Sr3AsIBr2 (P4/mmm)

Sr3AsIBr2 was modelled from Sr3AsClBr2 (P4/mmm) by replacing Cl by I.

r2SCAN: meta-GGA DFT (our DFT code), gave the structure
HSE06: hybrid DFT (our DFT code), relaxed for itself
PBEsol: plane-wave DFT (our DFT code), relaxed for itself
PET-MAD-S 1.6: machine-learned potential, relaxed for itself

Computing times, on virtual CPUs of a shared AMD EPYC server
Method | k-points | One run
r2SCAN (our DFT code) | 4×4×4 | 28 s on 1 CPU
PBEsol (our DFT code) | 4×4×4 | 18 s on 1 CPU
LAK (VASP) | 4×4×4 | not given
MS-B86bl (VASP) | 4×4×4 | not given
HSE06 (our DFT code) | 3×3×3 | 37 s on 1 CPU
HSEsol (our DFT code) | 3×3×3 | 44 s on 1 CPU
PET-MAD-S 1.6 | n/a | under 1 s on 1 CPU
One run is the wall time to compute the 7-atom cell from scratch, at fixed geometry with those k-points, plus any analysis of its bands, orbitals and charges, which differs between methods. Semilocal runs correct the energies, forces and stresses of HSE06 (our DFT code) and HSEsol (our DFT code) for a coarse k-mesh, and a single run's time leaves them out.

Spin-orbit coupling is left out of the properties listed below, though the crystal holds I. The formation energy's elemental references include the Br2 molecule and the I2 molecule. The HSE06 k-mesh is coarse, which can put its gap about 0.05 eV off.

The crystal is tetragonal, P4/mmm (No. 123), with a = 6.428 Å, c = 6.221 Å. Its sites are I 1d (1/2, 1/2, 1/2); As 1b (0, 0, 1/2); Br 2f (0, 1/2, 0); Sr 1a (0, 0, 0), 2e (0, 1/2, 1/2).

Property | Method and value
Band gap (eV) | r2SCAN gives 1.63, HSE06 gives 2.04, PBEsol gives 1.15
Formation energy (eV/atom) | r2SCAN gives −2.079, HSE06 gives −1.939, PBEsol gives −1.835, PET-MAD-S 1.6 gives −2.094
Volume per atom (Å³) | r2SCAN gives 36.73, HSE06 gives 36.85, PBEsol gives 35.31, PET-MAD-S 1.6 gives 36.58
Bulk modulus (GPa) | HSE06 gives 29, PBEsol gives 31, PET-MAD-S 1.6 gives 32
Harmonic-mean electron mass (m_e) | r2SCAN gives 0.367, HSE06 gives 0.364, PBEsol gives 0.327
Harmonic-mean hole mass (m_e) | r2SCAN gives 0.43, HSE06 gives 0.40, PBEsol gives 0.35
Long-wavelength refractive index | r2SCAN gives 2.11
Shear modulus (GPa) | HSE06 gives 19, PBEsol gives 19, PET-MAD-S 1.6 gives 22

In r2SCAN the gap is direct; the valence edge is mainly As p; the conduction edge is mainly Sr d. The cohesive energies that follow leave out zero-point motion and spin-orbit coupling. Auxiliary-field quantum Monte Carlo (AFQMC, in our DFT code with VASP) gives a cohesive energy of 3.72 ± 0.09 eV/atom at the r2SCAN geometry, while PBEsol gives 3.67, r2SCAN gives 3.73, Hartree-Fock gives 2.68 and the RPA on Hartree-Fock's orbitals gives 3.52.

At 0 K, r2SCAN finds a vibration that is very soft or unstable.